Crystal record: BaSCl (C2/m)

BaSCl was modelled from BaSF (C2/m) by replacing F by Cl.

Method
VASP relaxed the cell in HSE06, with PBE PAW potentials (S, Cl, Ba_sv_GW), a 520 eV cutoff, Gaussian smearing of 0.02 eV, 25% exact exchange screened at 0.2 1/Å, and energies, forces and stresses corrected to twice the k-points along each axis by r2SCAN's change. A copy was also relaxed with r2SCAN (VASP) and the machine-learned potential PET-MAD-S 1.6.

Computing times, on virtual CPUs of a shared Intel Xeon server
Method | k-points | One run
HSE06 (VASP) | 3×3×2 | not given
r2SCAN (VASP) | 5×5×3 | not given
GLLB-SC (GPAW) | 5×5×3 | 3.5 min on 2 CPUs
TASK (VASP) | 5×5×3 | not given
DD-RSH-CAM (VASP) | 3×3×2 | not given
PET-MAD-S 1.6 | n/a | under 1 s on 1 CPU
One run is the wall time to compute the 6-atom cell from scratch, at fixed geometry with those k-points, plus any analysis of its bands, orbitals and charges, which differs between methods. One run of DD-RSH-CAM (VASP) leaves out the run for its permittivity. Semilocal runs correct the energies, forces and stresses of HSE06 (VASP) for a coarse k-mesh, and a single run's time leaves them out.

A machine-learned potential finds that this structure, once disturbed, distorts and gains at least 87 meV per atom. The formation energy's elemental references include the S8 molecule. The HSE06 k-mesh is coarse, which can put its gap about 0.05 eV off.

Structure
Monoclinic, C2/m (No. 12), with a = 6.977 Å, b = 6.673 Å, c = 7.977 Å, β = 99.0°
Cl 4g (0, 0.242, 0)
S 4i (0.385, 0, 0.398)
Ba 4i (0.225, 0, 0.755)

Properties
Property | HSE06 | r2SCAN | PET-MAD-S 1.6
Band gap (eV) | 3.20 | 2.62 | n/a
Formation energy (eV/atom) | −2.067 | −2.212 | −2.256
Volume per atom (Å³) | 30.57 | 29.69 | 29.72
Bulk modulus (GPa) | n/a | n/a | 24
Harmonic-mean electron mass (m_e) | 0.711 | 0.904 | n/a

In HSE06 the gap is indirect. TASK in the program VASP disagrees on the harmonic-mean electron mass, giving 1.325 m_e. The hybrid DD-RSH-CAM in the program VASP disagrees on the band gap, giving 4.29 eV.

Stability
At 0 K, PBEsol in the program VASP finds almost no stiffness against one strain, though local-orbital LDA in the program SIESTA finds no imaginary vibration at the zone centre.